Relaxed structures: NbW2Si6

Films of NbW2Si6 with (110) faces were cut to different thicknesses. Each has the bulk's composition, and bare surfaces. The in-plane lattice was held at the bulk's, and all atoms relaxed.

NbW2Si6 (I4/mmm), relaxed in PBEsol (VASP):
{"group": "I4/mmm", "cell": {"a": 3.216, "c": 23.848}, "sites": [["Nb", "2a", 0, 0, 0], ["Si", "4e", 0, 0, 0.1125], ["Si", "4e", 0, 0, 0.2222], ["Si", "4e", 0, 0, 0.4428], ["W", "4e", 0, 0, 0.3318]]}

The (110) surface of NbW2Si6 (I4/mmm), 4.5 Å film, relaxed in r2SCAN (VASP):
18
Lattice="4.5642 0 0 -2.2821 11.9118 0 0 0 15.2742" pbc="T T F"
Nb 2.282 0 6.39
Si 2.282 2.727 6.355
Si 2.282 5.277 6.386
Si 0 6.635 6.386
Si 0 9.185 6.355
Si 0 1.334 6.624
Si 2.282 10.578 6.624
W 0 3.989 6.729
W 2.282 7.923 6.729
W 2.282 3.989 8.545
W 0 7.923 8.545
Si 2.282 1.334 8.65
Si 0 10.578 8.65
Nb 0 0 8.884
Si 0 2.727 8.92
Si 0 5.277 8.888
Si 2.282 6.635 8.888
Si 2.282 9.185 8.92

The (110) surface of NbW2Si6 (I4/mmm), 4.5 Å film, relaxed in PBEsol (VASP):
18
Lattice="4.5483 0 0 -2.2741 11.9238 0 0 0 15.2742" pbc="T T F"
Si 2.274 2.703 6.348
Si 0 9.221 6.348
Nb 2.274 0 6.397
Si 2.274 5.305 6.383
Si 0 6.618 6.383
Si 0 1.337 6.629
Si 2.274 10.587 6.629
W 0 3.991 6.751
W 2.274 7.932 6.751
W 2.274 3.991 8.523
W 0 7.932 8.523
Si 2.274 1.337 8.645
Si 0 10.587 8.645
Nb 0 0 8.877
Si 0 2.703 8.926
Si 0 5.305 8.891
Si 2.274 6.618 8.891
Si 2.274 9.221 8.926

The (110) surface of NbW2Si6 (I4/mmm), 6.8 Å film, relaxed in r2SCAN (VASP):
27
Lattice="4.5642 0 0 -2.2821 11.9118 0 0 0 17.5483" pbc="T T F"
Nb 2.282 0 6.445
Si 2.282 5.254 6.428
Si 0 6.658 6.428
Si 0 1.399 6.505
Si 2.282 2.749 6.491
Si 0 9.162 6.491
Si 2.282 10.512 6.505
W 0 4.012 6.646
W 2.282 7.9 6.646
Nb 0 0 8.774
Si 2.282 1.317 8.774
Si 0 2.705 8.774
W 2.282 4.005 8.774
Si 0 5.306 8.774
Si 2.282 6.606 8.774
W 0 7.907 8.774
Si 2.282 9.207 8.774
Si 0 10.595 8.774
W 0 4.012 10.903
W 2.282 7.9 10.903
Si 0 1.399 11.043
Si 2.282 10.512 11.043
Nb 2.282 0 11.103
Si 2.282 2.749 11.058
Si 2.282 5.254 11.12
Si 0 6.658 11.12
Si 0 9.162 11.058

The (110) surface of NbW2Si6 (I4/mmm), 6.8 Å film, relaxed in PBEsol (VASP):
27
Lattice="4.5483 0 0 -2.2741 11.9238 0 0 0 17.5483" pbc="T T F"
Si 2.274 5.265 6.438
Si 0 6.659 6.438
Nb 2.274 0 6.464
Si 0 1.397 6.506
Si 2.274 2.738 6.497
Si 0 9.186 6.497
Si 2.274 10.527 6.506
W 0 4.013 6.654
W 2.274 7.911 6.654
Nb 0 0 8.774
Si 2.274 1.314 8.774
Si 0 2.696 8.774
W 2.274 4.007 8.774
Si 0 5.314 8.774
Si 2.274 6.61 8.774
W 0 7.917 8.774
Si 2.274 9.227 8.774
Si 0 10.61 8.774
W 0 4.013 10.894
W 2.274 7.911 10.894
Si 0 1.397 11.042
Si 2.274 10.527 11.042
Nb 2.274 0 11.085
Si 2.274 2.738 11.051
Si 2.274 5.265 11.11
Si 0 6.659 11.11
Si 0 9.186 11.051

The (110) surface of NbW2Si6 (I4/mmm), 9.1 Å film, relaxed in r2SCAN (VASP):
36
Lattice="4.5642 0 0 -2.2821 11.9118 0 0 0 19.8225" pbc="T T F"
Nb 2.282 0 6.4
Si 2.282 5.247 6.445
Si 0 6.665 6.445
Si 0 1.397 6.458
Si 2.282 2.761 6.487
Si 0 9.151 6.487
Si 2.282 10.515 6.458
W 0 4.015 6.646
W 2.282 7.897 6.646
Nb 0 0 8.736
Si 2.282 1.326 8.713
Si 0 10.585 8.713
Si 0 2.677 8.776
W 2.282 4.004 8.795
Si 0 5.304 8.766
Si 2.282 6.608 8.766
W 0 7.908 8.795
Si 2.282 9.235 8.776
Si 2.282 2.677 11.046
W 0 4.004 11.028
W 2.282 7.908 11.028
Si 0 9.235 11.046
Nb 2.282 0 11.087
Si 0 1.326 11.11
Si 2.282 5.304 11.056
Si 0 6.608 11.056
Si 2.282 10.585 11.11
W 2.282 4.015 13.176
W 0 7.897 13.176
Si 0 2.761 13.336
Si 2.282 9.151 13.336
Nb 0 0 13.422
Si 2.282 1.397 13.365
Si 0 5.247 13.377
Si 2.282 6.665 13.377
Si 0 10.515 13.365

The (110) surface of NbW2Si6 (I4/mmm), 9.1 Å film, relaxed in PBEsol (VASP):
36
Lattice="4.5483 0 0 -2.2741 11.9238 0 0 0 19.8225" pbc="T T F"
Nb 2.274 0 6.425
Si 0 1.397 6.469
Si 2.274 2.756 6.495
Si 2.274 5.257 6.45
Si 0 6.666 6.45
Si 0 9.167 6.495
Si 2.274 10.527 6.469
W 0 4.018 6.656
W 2.274 7.906 6.656
Nb 0 0 8.742
Si 2.274 1.327 8.72
Si 0 10.597 8.72
Si 0 2.674 8.784
W 2.274 4.006 8.801
Si 0 5.311 8.77
Si 2.274 6.613 8.77
W 0 7.918 8.801
Si 2.274 9.249 8.784
Si 2.274 2.674 11.039
W 0 4.006 11.022
W 2.274 7.918 11.022
Si 0 9.249 11.039
Nb 2.274 0 11.081
Si 0 1.327 11.103
Si 2.274 5.311 11.053
Si 0 6.613 11.053
Si 2.274 10.597 11.103
W 2.274 4.018 13.167
W 0 7.906 13.167
Si 0 2.756 13.328
Si 2.274 9.167 13.328
Nb 0 0 13.397
Si 2.274 1.397 13.354
Si 0 5.257 13.372
Si 2.274 6.666 13.372
Si 0 10.527 13.354
